Relaxed structures: KGaH

In KGaH, a fraction x of the K atoms was replaced by Rb. Every composition used one cell of 12 atoms with 4 of these sites, and the atoms and the lattice relaxed.

KGaH (C2/m), relaxed in PBEsol (VASP):
{"group": "C2/m", "cell": {"a": 8.014, "b": 4.674, "c": 7.295, "beta": 111.34}, "sites": [["Ga", "4i", 0.1769, 0.5, 0.0263], ["H", "4i", 0.2391, 0, 0.718], ["K", "4i", 0.0997, 0, 0.295]]}

KGaH (C2/m), relaxed in SOGGA (VASP):
{"group": "C2/m", "cell": {"a": 7.982, "b": 4.656, "c": 7.29, "beta": 111.26}, "sites": [["Ga", "4i", 0.1769, 0.5, 0.0261], ["H", "4i", 0.2393, 0, 0.7186], ["K", "4i", 0.0995, 0, 0.2943]]}

RbK3Ga4H4 (Pm), relaxed in PBEsol (VASP):
{"group": "Pm", "cell": {"a": 7.416, "b": 4.696, "c": 8.055, "beta": 111.07}, "sites": [["Ga", "1a", 0.0228, 0, 0.6777], ["Ga", "1a", 0.9738, 0, 0.3231], ["Ga", "1b", 0.0245, 0.5, 0.1744], ["Ga", "1b", 0.9706, 0.5, 0.8221], ["H", "1a", 0.2736, 0, 0.7651], ["H", "1a", 0.7219, 0, 0.2403], ["H", "1b", 0.2758, 0.5, 0.2518], ["H", "1b", 0.7211, 0.5, 0.7403], ["K", "1a", 0.2898, 0, 0.0979], ["K", "1a", 0.709, 0, 0.9035], ["K", "1b", 0.7103, 0.5, 0.4004], ["Rb", "1b", 0.3069, 0.5, 0.6035]]}

RbK3Ga4H4 (Pm), relaxed in SOGGA (VASP):
{"group": "Pm", "cell": {"a": 7.413, "b": 4.677, "c": 8.017, "beta": 110.97}, "sites": [["Ga", "1a", 0.0226, 0, 0.6776], ["Ga", "1a", 0.9741, 0, 0.3232], ["Ga", "1b", 0.0244, 0.5, 0.1746], ["Ga", "1b", 0.9708, 0.5, 0.822], ["H", "1a", 0.2726, 0, 0.7647], ["H", "1a", 0.7229, 0, 0.2407], ["H", "1b", 0.2749, 0.5, 0.2515], ["H", "1b", 0.7218, 0.5, 0.7404], ["K", "1a", 0.2887, 0, 0.0976], ["K", "1a", 0.7097, 0, 0.9036], ["K", "1b", 0.7111, 0.5, 0.4006], ["Rb", "1b", 0.3064, 0.5, 0.6034]]}

RbKGa2H2 (Cm), relaxed in r2SCAN (VASP) (doubtful):
{"group": "Cm", "cell": {"a": 8.186, "b": 4.763, "c": 7.582, "beta": 110.96}, "sites": [["Ga", "2a", 0.1753, 0.5, 0.0211], ["Ga", "2a", 0.3213, 0, 0.969], ["H", "2a", 0.2412, 0, 0.7248], ["H", "2a", 0.2554, 0.5, 0.2651], ["K", "2a", 0.4039, 0.5, 0.7153], ["Rb", "2a", 0.1029, 0, 0.3047]]}

RbKGa2H2 (Cm), relaxed in PBEsol (VASP):
{"group": "Cm", "cell": {"a": 8.094, "b": 4.719, "c": 7.533, "beta": 110.85}, "sites": [["Ga", "2a", 0.1752, 0.5, 0.0208], ["Ga", "2a", 0.3218, 0, 0.9704], ["H", "2a", 0.241, 0, 0.7239], ["H", "2a", 0.2558, 0.5, 0.2667], ["K", "2a", 0.4037, 0.5, 0.7152], ["Rb", "2a", 0.1025, 0, 0.3029]]}

RbKGa2H2 (Cm), relaxed in SOGGA (VASP):
{"group": "Cm", "cell": {"a": 8.058, "b": 4.699, "c": 7.524, "beta": 110.78}, "sites": [["Ga", "2a", 0.1752, 0.5, 0.0208], ["Ga", "2a", 0.3219, 0, 0.9707], ["H", "2a", 0.2412, 0, 0.7245], ["H", "2a", 0.2556, 0.5, 0.2662], ["K", "2a", 0.4038, 0.5, 0.7156], ["Rb", "2a", 0.1022, 0, 0.3022]]}

Rb3KGa4H4 (Pm), relaxed in PBEsol (VASP):
{"group": "Pm", "cell": {"a": 7.61, "b": 4.743, "c": 8.136, "beta": 110.73}, "sites": [["Ga", "1a", 0.025, 0, 0.6767], ["Ga", "1a", 0.9719, 0, 0.3239], ["Ga", "1b", 0.0201, 0.5, 0.1748], ["Ga", "1b", 0.9738, 0.5, 0.8214], ["H", "1a", 0.2678, 0, 0.7563], ["H", "1a", 0.7281, 0, 0.25], ["H", "1b", 0.2632, 0.5, 0.2545], ["H", "1b", 0.7304, 0.5, 0.7356], ["K", "1b", 0.721, 0.5, 0.4057], ["Rb", "1a", 0.2992, 0, 0.1032], ["Rb", "1a", 0.6988, 0, 0.8983], ["Rb", "1b", 0.3009, 0.5, 0.5997]]}

Rb3KGa4H4 (Pm), relaxed in SOGGA (VASP):
{"group": "Pm", "cell": {"a": 7.599, "b": 4.723, "c": 8.097, "beta": 110.67}, "sites": [["Ga", "1a", 0.0248, 0, 0.6767], ["Ga", "1a", 0.9722, 0, 0.3238], ["Ga", "1b", 0.02, 0.5, 0.1747], ["Ga", "1b", 0.9741, 0.5, 0.8216], ["H", "1a", 0.2673, 0, 0.7562], ["H", "1a", 0.7287, 0, 0.2501], ["H", "1b", 0.2628, 0.5, 0.2543], ["H", "1b", 0.7309, 0.5, 0.7359], ["K", "1b", 0.7213, 0.5, 0.4057], ["Rb", "1a", 0.2986, 0, 0.103], ["Rb", "1a", 0.699, 0, 0.8982], ["Rb", "1b", 0.3003, 0.5, 0.5997]]}

RbGaH (C2/m), relaxed in r2SCAN (VASP) (doubtful):
{"group": "C2/m", "cell": {"a": 8.299, "b": 4.825, "c": 7.694, "beta": 110.87}, "sites": [["Ga", "4i", 0.1769, 0.5, 0.0255], ["H", "4i", 0.2447, 0, 0.7345], ["Rb", "4i", 0.1007, 0, 0.2991]]}

RbGaH (C2/m), relaxed in PBEsol (VASP):
{"group": "C2/m", "cell": {"a": 8.187, "b": 4.772, "c": 7.662, "beta": 110.74}, "sites": [["Ga", "4i", 0.1765, 0.5, 0.0246], ["H", "4i", 0.2443, 0, 0.7338], ["Rb", "4i", 0.1006, 0, 0.2973]]}

RbGaH (C2/m), relaxed in SOGGA (VASP):
{"group": "C2/m", "cell": {"a": 8.146, "b": 4.749, "c": 7.648, "beta": 110.67}, "sites": [["Ga", "4i", 0.1764, 0.5, 0.0244], ["H", "4i", 0.2445, 0, 0.7344], ["Rb", "4i", 0.1004, 0, 0.2969]]}
